Relaxed structures: HfSSe

One point defect at a time was put into HfSSe: Se-on-S antisite; Se vacancy. The perfect cell has 24 atoms. Its lattice was held, and the atoms relaxed.

HfSSe (P21/m), relaxed in r2SCAN+D3(BJ) (VASP):
{"group": "P2_1/m", "cell": {"a": 6.086, "b": 3.684, "c": 6.37, "beta": 90.75}, "sites": [["Hf", "2e", 0.0033, 0.75, 0.745], ["S", "2e", 0.2325, 0.25, 0.5865], ["Se", "2e", 0.2582, 0.75, 0.0868]]}

A neutral Se-on-S antisite in HfSSe (P21/m), 24-atom cell, relaxed in r2SCAN+D3(BJ) (VASP):
24
Lattice="-6.044 0 -6.3305 6.1285 0 -6.4101 6.0863 -7.3683 -0.0398" pbc="T T T"
Hf 6.131 -6.447 -11.173
S 4.739 -4.614 -10.132
S -1.347 -0.912 -10.092
Se 7.732 -6.447 -9.053
S 1.468 -2.77 -9.014
Hf 0.067 -4.607 -7.997
Hf 6.143 -4.586 -8.023
Hf 0.057 -0.94 -7.983
Se 4.56 -6.447 -6.96
Se 10.642 -6.447 -6.996
Se -1.537 -2.773 -6.908
Se 4.549 -2.754 -6.948
Se 7.688 -4.601 -5.858
Se 1.603 -4.599 -5.838
Se -4.483 -0.927 -5.798
Se 1.602 -0.925 -5.819
Hf 6.089 -6.447 -4.786
Hf 6.092 -2.763 -4.783
Hf 0.006 -2.763 -4.744
S 4.687 -4.603 -3.771
S -1.399 -0.923 -3.731
S 7.512 -6.447 -2.686
S 1.425 -2.756 -2.644
Hf 0.025 -0.919 -1.626

A neutral Se-on-S antisite in HfSSe (P21/m), 24-atom cell, relaxed in PBE+D3(BJ) (GPAW):
24
Lattice="-5.9197 0 -6.2956 5.9938 0 -6.3665 5.9567 -7.3283 -0.0354" pbc="T T T"
Hf 5.983 -6.412 -11.099
S 4.567 -4.587 -10.063
S -1.39 -0.909 -10.028
Se 7.622 -6.412 -8.996
S 1.492 -2.751 -8.961
Hf 6.006 -4.562 -7.971
Hf 0.069 -4.582 -7.946
Hf 0.049 -0.934 -7.935
Se 4.394 -6.412 -6.912
Se 10.352 -6.412 -6.948
Se -1.571 -2.76 -6.868
Se 4.386 -2.736 -6.903
Se 1.627 -4.575 -5.797
Se 7.582 -4.577 -5.818
Se -4.329 -0.921 -5.761
Se 1.625 -0.919 -5.783
Hf 5.954 -6.412 -4.754
Hf 5.955 -2.749 -4.752
Hf -0.001 -2.747 -4.717
S 4.526 -4.578 -3.74
S -1.43 -0.918 -3.704
S 7.414 -6.412 -2.668
S 1.455 -2.745 -2.63
Hf 0.032 -0.914 -1.615

A neutral Se vacancy in HfSSe (P21/m), 24-atom cell, relaxed in r2SCAN+D3(BJ) (VASP):
23
Lattice="-6.044 0 -6.3305 6.1285 0 -6.4101 6.0863 -7.3683 -0.0398" pbc="T T T"
Hf 5.987 -6.701 -10.994
S 4.847 -4.605 -10.227
S -1.424 -1.043 -10.022
S 7.561 -6.497 -9.084
S 1.473 -2.842 -8.994
Hf -0.12 -4.605 -8.302
Hf 6.201 -4.605 -8.059
Hf 0.116 -0.994 -7.921
Se 4.588 -6.442 -6.971
Se 4.588 -2.768 -6.971
Se 10.719 -6.381 -6.941
Se -1.454 -2.829 -6.861
Se 7.776 -4.605 -5.927
Se 1.653 -0.994 -5.771
Se -4.433 -0.848 -5.731
Hf 6.162 -6.403 -4.859
Hf 6.162 -2.807 -4.859
Hf -0.141 -2.509 -4.584
S 4.565 -4.605 -3.919
S -1.467 -0.799 -3.651
S 7.517 -6.368 -2.663
S 1.432 -2.713 -2.674
Hf 0.074 -0.849 -1.551

A neutral Se vacancy in HfSSe (P21/m), 24-atom cell, relaxed in PBE+D3(BJ) (GPAW):
23
Lattice="-5.9197 0 -6.2956 5.9938 0 -6.3665 5.9567 -7.3283 -0.0354" pbc="T T T"
Hf 5.859 -6.657 -10.925
S 4.671 -4.58 -10.158
S -1.455 -1.034 -9.957
S 7.458 -6.459 -9.024
S 1.501 -2.823 -8.94
Hf -0.111 -4.58 -8.246
Hf 6.065 -4.58 -8.007
Hf 0.112 -0.989 -7.87
Se 4.421 -6.405 -6.925
Se 10.424 -6.348 -6.895
Se 4.421 -2.755 -6.925
Se -1.489 -2.812 -6.824
Se 7.666 -4.58 -5.883
Se 1.681 -0.983 -5.734
Se -4.276 -0.849 -5.698
Hf 6.026 -6.372 -4.828
Hf 6.026 -2.788 -4.828
Hf -0.135 -2.503 -4.558
S 4.409 -4.58 -3.888
S -1.492 -0.798 -3.626
S 1.464 -2.701 -2.658
S 7.421 -6.337 -2.644
Hf 0.075 -0.843 -1.539
